Crystal record: NbVCu2Ge4 (P4mm)

The starting structure is a calculated one from the Open Quantum Materials Database.

Method
Our DFT code relaxed the cell in PBEsol, with our DFT code's soft PAW datasets, plane waves to 420 eV, Gaussian smearing of 0.1 eV. That geometry also served for the hybrid HSE06 (our DFT code). A copy was also relaxed with the machine-learned potential PET-OMAD-S and r2SCAN (our DFT code).

Computing times, on virtual CPUs of a shared AMD EPYC server
Method | k-points | One run
PBEsol (our DFT code) | 10×10×4 | 53 s on 1 CPU
r2SCAN (our DFT code) | 10×10×4 | 81 s on 1 CPU
OFR2 (VASP) | 10×10×4 | not given
HSE12 (our DFT code) | 8×8×3 | 70 s on 4 CPUs
HSE06 (our DFT code) | 8×8×3 | 69 s on 4 CPUs
PET-OMAD-S | n/a | under 1 s on 1 CPU
PBEsol+DMFT (w2dynamics) | 10×10×4 | not given
One run is the wall time to compute the 8-atom cell from scratch, at fixed geometry with those k-points, plus any analysis of its bands, orbitals and charges, which differs between methods. DMFT's k-points and times are for primitive cells, which can have fewer atoms, and one run covers its bands and all the iterations of its loop.

HSE06 tends to make a metal's bands too wide and its moments too large, so a GGA is often nearer to measurement. The density of states is a broadened average over interpolated bands, and can be 20% or more from the value at the Fermi level itself.

Properties
Property | PBEsol | HSE06 | PET-OMAD-S | r2SCAN
Formation energy (eV/atom) | −0.261 | n/a | −0.260 | −0.189
Volume per atom (Å³) | 14.28 | n/a | 14.30 | 14.54
Bulk modulus (GPa) | 153 | n/a | 141 | n/a
Density of states at E_F (states/eV per atom) | 0.31 | 0.14 | n/a | 0.27
Shear modulus (GPa) | 86 | n/a | 74 | n/a
Debye temperature from elasticity (K) | 443 | n/a | 410 | n/a
Highest phonon at Γ (cm⁻¹) | 280 | n/a | 271 | n/a

It has no band gap in PBEsol, and the states at the Fermi level are mainly V d and Nb d. It has none in HSE12 or HSE06 either. Dynamical mean-field theory (PBEsol+DMFT in w2dynamics; U = 3 eV and J = 0.48 eV on Nb d; U = 4.9 eV and J = 0.64 eV on V d) describes the paramagnet at 600 K. Such results depend on U and J. The paramagnet is a Fermi liquid. It has a mass enhancement of 1.2 and no large unscreened d moment.

Stability
At 0 K, PBEsol finds no imaginary vibration in a supercell of 256 atoms.

Structure
data_NbVCu2Ge4
_symmetry_space_group_name_H-M 'P4mm'
_symmetry_Int_Tables_number 99
_cell_length_a 3.624
_cell_length_b 3.624
_cell_length_c 8.703
_cell_angle_alpha 90
_cell_angle_beta 90
_cell_angle_gamma 90
loop_
_atom_site_label
_atom_site_fract_x
_atom_site_fract_y
_atom_site_fract_z
V1 0.5 0.5 0.4537
Cu1 0 0.5 0.719
Ge1 0 0 0.5309
Ge2 0.5 0.5 0.9092
Ge3 0 0.5 0.2341
Nb1 0 0 0.9998